Relaxed structures: Ca3Pd2Ga3Ge

One point defect at a time was put into Ca3Pd2Ga3Ge: Ga vacancy; Ge-on-Ga antisite. The perfect cell has 27 atoms. Its lattice was held, and the atoms relaxed.

Ca3Pd2Ga3Ge (P31m), relaxed in r2SCAN:
{"group": "P31m", "cell": {"a": 7.323, "c": 3.963}, "sites": [["Ca", "3c", 0, 0.5935, 0], ["Ga", "3c", 0, 0.2622, 0.4999], ["Ge", "1a", 0, 0, 0.9998], ["Pd", "2b", "1/3", "2/3", 0.5002]]}

Ca3Pd2Ga3Ge (P31m), relaxed in PBEsol:
{"group": "P31m", "cell": {"a": 7.25, "c": 3.945}, "sites": [["Ca", "3c", 0, 0.4068, 0], ["Ga", "3c", 0, 0.7366, 0.5002], ["Ge", "1a", 0, 0, 0.0001], ["Pd", "2b", "1/3", "2/3", 0.4997]]}

A neutral Ga vacancy in Ca3Pd2Ga3Ge (P31m), 27-atom cell, relaxed in r2SCAN:
26
Lattice="7.3226 0 3.963 -3.6613 6.3416 3.963 -3.6613 -6.3416 3.963" pbc="T T T"
Ga -0.898 -1.684 1.98
Ga 1.908 -0.064 1.98
Ca -2.935 0.098 3.835
Ca 1.383 2.591 3.835
Ca -2.146 3.717 3.87
Ca -2.17 -3.76 4
Ca 1.525 -2.641 3.971
Ge 0.035 -0.061 3.974
Ca 4.341 -0.001 4
Pd -3.512 -1.758 5.901
Ga -0.83 -1.66 5.944
Ga 1.853 -0.111 5.944
Ga -0.945 1.637 5.875
Pd -3.66 2.089 5.925
Pd 3.278 2.162 5.901
Pd 0.021 4.214 5.925
Ga 2.685 -4.651 6.038
Pd -0.017 -4.252 6.001
Pd 3.691 -2.111 6.001
Ga -5.412 0 5.952
Ga 2.706 4.687 5.952
Ca 1.53 -2.65 8.045
Ca -2.945 0.045 7.991
Ge 0.023 -0.039 7.953
Ca 1.434 2.572 7.991
Ge 0.023 -0.039 11.848

A neutral Ga vacancy in Ca3Pd2Ga3Ge (P31m), 27-atom cell, relaxed in PBEsol:
26
Lattice="7.2505 0 3.9453 -3.6252 6.2791 3.9453 -3.6252 -6.2791 3.9453" pbc="T T T"
Ga -0.901 -1.684 1.974
Ga 1.909 -0.062 1.974
Ca -2.91 0.101 3.816
Ca 1.368 2.571 3.816
Ca -2.122 3.676 3.841
Ge 0.032 -0.056 3.945
Ge -3.608 6.248 3.935
Ca -2.145 -3.72 3.988
Ca 1.509 -2.613 3.955
Ca 4.294 -0.002 3.988
Pd -3.48 -1.746 5.869
Ga -0.829 -1.653 5.916
Ga 1.846 -0.108 5.916
Ga -5.362 0.011 5.927
Ga -0.941 1.631 5.858
Pd -3.619 2.069 5.897
Pd 3.253 2.141 5.869
Pd 0.018 4.169 5.897
Ga 2.671 4.649 5.927
Ga 2.664 -4.614 6.002
Pd -0.009 -4.208 5.978
Pd 3.648 -2.096 5.978
Ca -2.921 0.045 7.949
Ge 0.022 -0.039 7.906
Ca 1.421 2.552 7.949
Ca 1.521 -2.635 8.017

A neutral Ge-on-Ga antisite in Ca3Pd2Ga3Ge (P31m), 27-atom cell, relaxed in r2SCAN:
27
Lattice="7.3226 0 3.963 -3.6613 6.3416 3.963 -3.6613 -6.3416 3.963" pbc="T T T"
Ge 0.003 -0.004 0.04
Ga -0.962 -1.7 1.992
Ga 1.954 -0.017 1.992
Ge -0.969 1.679 1.98
Ge 0 0 3.944
Ca -2.189 -3.778 3.975
Ca 1.485 -2.572 3.962
Ca -2.962 0.01 3.954
Ca 4.366 0.007 3.975
Ca 1.472 2.57 3.954
Ca -2.176 3.77 3.977
Ga 2.704 -4.683 5.942
Pd -0.005 -4.231 5.946
Pd -3.676 -2.115 5.939
Pd 3.667 -2.111 5.946
Ga -0.978 -1.661 5.947
Ga -5.409 -0.006 5.933
Ga 1.927 0.016 5.947
Ga -0.958 1.659 5.948
Pd -3.667 2.105 5.946
Pd 3.67 2.126 5.939
Pd 0.011 4.228 5.946
Ga 2.709 4.682 5.933
Ca 1.48 -2.564 7.909
Ca -2.974 0.003 7.92
Ge -0.006 0.01 7.921
Ca 1.484 2.577 7.92

A neutral Ge-on-Ga antisite in Ca3Pd2Ga3Ge (P31m), 27-atom cell, relaxed in PBEsol:
27
Lattice="7.2505 0 3.9453 -3.6252 6.2791 3.9453 -3.6252 -6.2791 3.9453" pbc="T T T"
Ge 0.002 -0.004 0.031
Ga -0.957 -1.682 1.98
Ga 1.935 -0.012 1.98
Ge -0.96 1.663 1.97
Ca 1.472 -2.549 3.943
Ca -2.937 0.007 3.938
Ge 0 0 3.93
Ca 1.463 2.547 3.938
Ca -2.163 -3.736 3.953
Ca 4.317 0.006 3.953
Ca -2.154 3.73 3.958
Ga 2.67 -4.625 5.918
Pd -0.004 -4.187 5.918
Pd -3.641 -2.1 5.914
Pd 3.628 -2.09 5.918
Ga -0.971 -1.653 5.921
Ga -5.343 -0.005 5.909
Ga 1.917 0.014 5.921
Ga -0.953 1.651 5.92
Pd -3.629 2.084 5.919
Pd 3.638 2.103 5.914
Pd 0.009 4.185 5.919
Ga 2.675 4.625 5.909
Ca 1.467 -2.541 7.876
Ca -2.947 0.002 7.885
Ge -0.006 0.01 7.89
Ca 1.472 2.553 7.885
